Relaxed structures: La3Pd4Zn4

In La3Pd4Zn4, one Zn atom in 12 was replaced by Ga or Ge. All runs used one cell of 33 atoms, in which the atoms and the lattice relaxed.

La3Pd4Zn4 (C2/m), relaxed in r2SCAN:
{"group": "C2/m", "cell": {"a": 8.54, "b": 14.427, "c": 4.197, "beta": 119.42}, "sites": [["La", "2a", 0, 0, 0], ["La", "4h", 0, 0.3699, 0.5], ["Pd", "4g", 0, 0.2164, 0], ["Pd", "4i", 0.1977, 0.5, 0.197], ["Zn", "8j", 0.1896, 0.1729, 0.6897]]}

La3Pd4Zn4 (C2/m), relaxed in PBEsol:
{"group": "C2/m", "cell": {"a": 8.442, "b": 14.237, "c": 4.168, "beta": 119.55}, "sites": [["La", "2a", 0, 0, 0], ["La", "4h", 0, 0.371, 0.5], ["Pd", "4g", 0, 0.2168, 0], ["Pd", "4i", 0.1962, 0.5, 0.1956], ["Zn", "8j", 0.191, 0.1734, 0.691]]}

La3Pd4Zn4 (C2/m), relaxed in r2SCAN+D3(BJ)-ATM:
{"group": "C2/m", "cell": {"a": 8.501, "b": 14.364, "c": 4.182, "beta": 119.45}, "sites": [["La", "2a", 0, 0, 0], ["La", "4h", 0, 0.3703, 0.5], ["Pd", "4g", 0, 0.2163, 0], ["Pd", "4i", 0.1981, 0.5, 0.1975], ["Zn", "8j", 0.1901, 0.1733, 0.6902]]}

La3Pd4Zn4 (C2/m), relaxed in HSE06:
{"group": "C2/m", "cell": {"a": 8.635, "b": 14.477, "c": 4.193, "beta": 119.04}, "sites": [["La", "2a", 0, 0, 0], ["La", "4h", 0, 0.3703, 0.5], ["Pd", "4g", 0, 0.2163, 0], ["Pd", "4i", 0.1962, 0.5, 0.1955], ["Zn", "8j", 0.1911, 0.1731, 0.6914]]}

Ga substituting for Zn in La3Pd4Zn4 (C2/m), 1 in 12, relaxed in r2SCAN:
33
Lattice="-2.1046 -3.7117 -7.2193 2.0971 3.7168 -7.2198 8.4053 -7.4296 0.007" pbc="T T T"
La 4.203 -3.713 -12.56
Zn 6.311 -6.027 -11.959
Zn 2.092 -1.42 -11.923
Pd -0.006 0.002 -11.312
Pd 2.109 -3.738 -10.326
Pd 6.29 -3.734 -10.327
Ga 4.199 -5.133 -9.717
Zn 8.408 -5.113 -9.71
Zn 0.015 -2.31 -9.713
Zn 4.2 -2.286 -9.72
La 6.311 -7.434 -9.099
La 2.095 0.005 -9.091
La 6.298 -11.134 -7.21
Pd 4.199 -8.896 -7.221
Pd 8.405 -5.957 -7.217
Pd 4.205 -5.936 -7.235
La 2.097 -3.711 -7.203
La 6.305 -3.715 -7.221
Pd 0.001 -1.47 -7.215
Pd 4.193 -1.468 -7.217
Pd 4.192 1.478 -7.208
La 6.302 -7.427 -5.34
La 2.089 0.007 -5.333
Zn 4.214 -5.134 -4.721
Zn 8.387 -5.113 -4.725
Zn -0.002 -2.308 -4.719
Zn 4.187 -2.313 -4.736
Pd 2.1 -3.719 -4.086
Pd 6.299 -3.686 -4.084
Pd 8.403 -7.413 -3.117
Zn 6.285 -6.007 -2.51
Zn 2.089 -1.401 -2.483
La 4.191 -3.708 -1.868

Ga substituting for Zn in La3Pd4Zn4 (C2/m), 1 in 12, relaxed in PBEsol:
33
Lattice="-2.0882 -3.6623 -7.1223 2.0834 3.669 -7.1244 8.3495 -7.3349 0.0063" pbc="T T T"
La 4.178 -3.669 -12.412
Zn 6.276 -5.94 -11.79
Zn 2.086 -1.412 -11.756
Pd -0.001 -0.004 -11.155
Pd 2.1 -3.689 -10.194
Pd 6.247 -3.684 -10.198
Ga 4.175 -5.073 -9.591
Zn 8.351 -5.06 -9.592
Zn 0.017 -2.272 -9.589
Zn 4.173 -2.241 -9.606
La 6.272 -7.341 -8.963
La 2.081 0.006 -8.954
La 6.259 -10.992 -7.114
Pd 4.175 -8.769 -7.125
Pd 4.18 -5.87 -7.137
Pd 8.349 -5.891 -7.122
La 2.084 -3.662 -7.106
La 6.265 -3.666 -7.124
Pd 0.002 -1.44 -7.117
Pd 4.165 -1.439 -7.125
Pd 4.166 1.447 -7.113
La 6.26 -7.331 -5.285
La 2.077 0.007 -5.276
Zn 8.332 -5.059 -4.653
Zn 4.16 -2.272 -4.666
Zn 4.181 -5.076 -4.648
Zn -0.004 -2.264 -4.645
Pd 2.085 -3.663 -4.027
Pd 6.257 -3.64 -4.026
Pd 8.345 -7.318 -3.081
Zn 6.243 -5.92 -2.485
Zn 2.075 -1.393 -2.46
La 4.163 -3.659 -1.828

Ga substituting for Zn in La3Pd4Zn4 (C2/m), 1 in 12, relaxed in r2SCAN+D3(BJ)-ATM:
33
Lattice="-2.0964 -3.6938 -7.1856 2.0904 3.7001 -7.1871 8.3764 -7.3954 0.0067" pbc="T T T"
La 4.189 -3.696 -12.509
Zn 6.291 -5.994 -11.897
Zn 2.087 -1.417 -11.862
Pd -0.004 0.002 -11.26
Pd 2.102 -3.719 -10.279
Pd 6.27 -3.716 -10.28
Ga 4.186 -5.111 -9.677
Zn 8.381 -5.093 -9.673
Zn 0.015 -2.294 -9.675
Zn 4.186 -2.272 -9.683
La 6.291 -7.399 -9.051
La 2.089 0.005 -9.043
La 6.278 -11.082 -7.177
Pd 4.186 -8.857 -7.188
Pd 4.191 -5.907 -7.199
Pd 8.377 -5.925 -7.184
La 2.09 -3.693 -7.17
La 6.285 -3.698 -7.187
Pd 0.002 -1.465 -7.181
Pd 4.179 -1.465 -7.185
Pd 4.178 1.474 -7.176
La 6.281 -7.392 -5.322
La 2.082 0.008 -5.316
Zn 4.199 -5.114 -4.692
Zn 8.359 -5.093 -4.697
Zn -0.001 -2.292 -4.69
Zn 4.173 -2.298 -4.707
Pd 2.093 -3.7 -4.068
Pd 6.277 -3.67 -4.066
Pd 8.374 -7.379 -3.102
Zn 6.264 -5.974 -2.505
Zn 2.082 -1.399 -2.48
La 4.176 -3.691 -1.852

Ga substituting for Zn in La3Pd4Zn4 (C2/m), 1 in 12, relaxed in HSE06:
33
Lattice="-2.1037 -3.7592 -7.2411 2.0926 3.7754 -7.2462 8.3937 -7.5351 0.0148" pbc="T T T"
La 4.198 -3.763 -12.594
Zn 6.3 -6.091 -11.986
Zn 2.089 -1.447 -11.957
Pd -0.008 0.008 -11.351
Pd 2.106 -3.785 -10.35
Pd 6.279 -3.79 -10.352
Ga 4.189 -5.212 -9.751
Zn 8.399 -5.196 -9.745
Zn 0.01 -2.32 -9.75
Zn 4.199 -2.304 -9.747
La 6.29 -7.525 -9.121
La 2.095 0.009 -9.116
Pd 4.197 -6.022 -7.263
La 6.284 -11.283 -7.224
Pd 4.19 -9.009 -7.234
Pd 8.393 -6.047 -7.238
La 2.102 -3.761 -7.224
La 6.288 -3.764 -7.247
Pd -0.001 -1.475 -7.237
Pd 4.186 -1.469 -7.234
Pd 4.186 1.498 -7.234
La 6.292 -7.531 -5.36
La 2.082 0.011 -5.357
Zn 4.211 -5.221 -4.728
Zn 8.371 -5.192 -4.732
Zn -0.001 -2.327 -4.729
Zn 4.176 -2.323 -4.737
Pd 2.098 -3.775 -4.096
Pd 6.286 -3.726 -4.095
Pd 8.388 -7.513 -3.119
Zn 6.268 -6.074 -2.521
Zn 2.084 -1.431 -2.496
La 4.189 -3.75 -1.862

Ge substituting for Zn in La3Pd4Zn4 (C2/m), 1 in 12, relaxed in r2SCAN:
33
Lattice="-2.115 -3.7045 -7.238 2.1014 3.6816 -7.2222 8.4363 -7.3881 -0.0039" pbc="T T T"
La 4.228 -3.74 -12.536
Zn 6.369 -6.042 -12.049
Zn 2.091 -1.463 -11.925
Pd -0.001 -0.025 -11.34
Pd 2.114 -3.768 -10.322
Pd 6.313 -3.787 -10.325
Zn 8.468 -5.105 -9.751
Ge 4.203 -5.129 -9.693
Zn 0.034 -2.317 -9.748
Zn 4.228 -2.312 -9.695
La 6.329 -7.396 -9.155
La 2.111 -0.026 -9.1
Pd 4.212 -8.851 -7.279
Pd 8.44 -5.929 -7.254
Pd 4.211 -5.908 -7.21
La 2.094 -3.711 -7.198
La 6.328 -3.716 -7.243
Pd 0.002 -1.481 -7.239
Pd 4.202 -1.468 -7.211
Pd 4.201 1.468 -7.208
La 6.342 -7.391 -5.386
La 2.071 0.022 -5.349
Zn 8.388 -5.063 -4.763
Zn 4.15 -2.331 -4.766
Zn 4.264 -5.139 -4.695
Zn 0.011 -2.315 -4.732
Pd 2.106 -3.747 -4.075
Pd 6.315 -3.601 -4.094
Pd 8.423 -7.332 -3.142
Zn 6.262 -5.95 -2.571
Zn 2.064 -1.384 -2.494
La 4.189 -3.657 -1.851
La 8.44 -7.37 -0.032

Ge substituting for Zn in La3Pd4Zn4 (C2/m), 1 in 12, relaxed in PBEsol:
33
Lattice="-2.1006 -3.6503 -7.1349 2.0862 3.6419 -7.1264 8.3801 -7.2959 0.004" pbc="T T T"
La 4.197 -3.686 -12.39
Zn 6.327 -5.941 -11.856
Zn 2.084 -1.446 -11.747
Pd 0 -0.026 -11.175
Pd 2.11 -3.718 -10.18
Pd 6.266 -3.727 -10.187
Ge 4.183 -5.068 -9.573
Zn 8.407 -5.044 -9.623
Zn 0.037 -2.276 -9.611
Zn 4.199 -2.254 -9.585
La 6.292 -7.302 -9.001
La 2.094 -0.016 -8.955
La 6.281 -10.932 -7.15
Pd 4.186 -8.723 -7.166
Pd 8.381 -5.86 -7.147
Pd 4.184 -5.832 -7.117
La 2.081 -3.655 -7.094
La 6.286 -3.659 -7.14
Pd 0 -1.446 -7.131
Pd 4.173 -1.433 -7.119
Pd 4.173 1.446 -7.109
La 6.291 -7.291 -5.319
La 2.06 0.024 -5.286
Zn 8.332 -5.008 -4.682
Zn 4.126 -2.282 -4.689
Zn 4.221 -5.076 -4.62
Zn 0.001 -2.261 -4.647
Pd 2.087 -3.679 -4.014
Pd 6.27 -3.56 -4.031
Pd 8.366 -7.237 -3.094
Zn 6.223 -5.865 -2.533
Zn 2.051 -1.375 -2.467
La 4.162 -3.608 -1.81

Ge substituting for Zn in La3Pd4Zn4 (C2/m), 1 in 12, relaxed in r2SCAN+D3(BJ)-ATM:
33
Lattice="-2.1101 -3.6836 -7.203 2.0934 3.6658 -7.189 8.411 -7.3516 0.0005" pbc="T T T"
La 4.211 -3.715 -12.483
Zn 6.347 -6.002 -11.981
Zn 2.082 -1.455 -11.862
Pd -0.004 -0.021 -11.287
Pd 6.294 -3.765 -10.276
Pd 2.107 -3.747 -10.273
Ge 4.19 -5.102 -9.65
Zn 8.442 -5.081 -9.709
Zn 0.033 -2.3 -9.707
Zn 4.215 -2.296 -9.655
La 6.31 -7.359 -9.101
La 2.103 -0.025 -9.049
Pd 4.197 -8.804 -7.241
Pd 4.197 -5.873 -7.172
Pd 8.413 -5.897 -7.217
La 2.086 -3.689 -7.161
La 6.309 -3.694 -7.205
Pd 0 -1.477 -7.204
Pd 4.189 -1.461 -7.176
Pd 4.186 1.466 -7.175
La 6.322 -7.353 -5.363
La 2.063 0.024 -5.33
Zn 4.25 -5.116 -4.662
Zn 8.361 -5.038 -4.732
Zn 0.01 -2.297 -4.699
Zn 4.135 -2.313 -4.734
Pd 2.098 -3.727 -4.054
Pd 6.293 -3.581 -4.071
Pd 8.396 -7.293 -3.123
Zn 6.242 -5.916 -2.561
Zn 2.056 -1.381 -2.491
La 4.175 -3.637 -1.833
La 8.413 -7.334 -0.027

Ge substituting for Zn in La3Pd4Zn4 (C2/m), 1 in 12, relaxed in HSE06:
33
Lattice="-2.1177 -3.7505 -7.2582 2.0861 3.7436 -7.2455 8.4159 -7.4988 0.015" pbc="T T T"
La 4.21 -3.788 -12.557
Zn 6.344 -6.104 -12.058
Zn 2.076 -1.495 -11.949
Pd -0.013 -0.022 -11.374
Pd 6.29 -3.854 -10.335
Pd 2.102 -3.818 -10.335
Zn 8.448 -5.2 -9.778
Zn 0.024 -2.323 -9.782
Ge 4.179 -5.213 -9.73
Zn 4.222 -2.337 -9.711
La 6.288 -7.487 -9.165
La 2.109 -0.028 -9.118
La 6.298 -11.226 -7.268
Pd 4.191 -8.964 -7.277
Pd 8.412 -6.022 -7.263
La 6.297 -3.768 -7.261
Pd -0.007 -1.486 -7.258
Pd 4.191 -5.99 -7.241
La 2.09 -3.761 -7.214
Pd 4.186 -1.47 -7.219
Pd 4.179 1.495 -7.229
La 6.326 -7.494 -5.395
La 2.048 0.034 -5.372
Zn 8.351 -5.137 -4.761
Zn 4.122 -2.33 -4.755
Zn 4.254 -5.228 -4.702
Zn 0.009 -2.335 -4.738
Pd 2.099 -3.807 -4.08
Pd 6.283 -3.634 -4.097
Pd 8.392 -7.424 -3.128
Zn 6.228 -6.018 -2.57
Zn 2.045 -1.41 -2.504
La 4.177 -3.695 -1.838
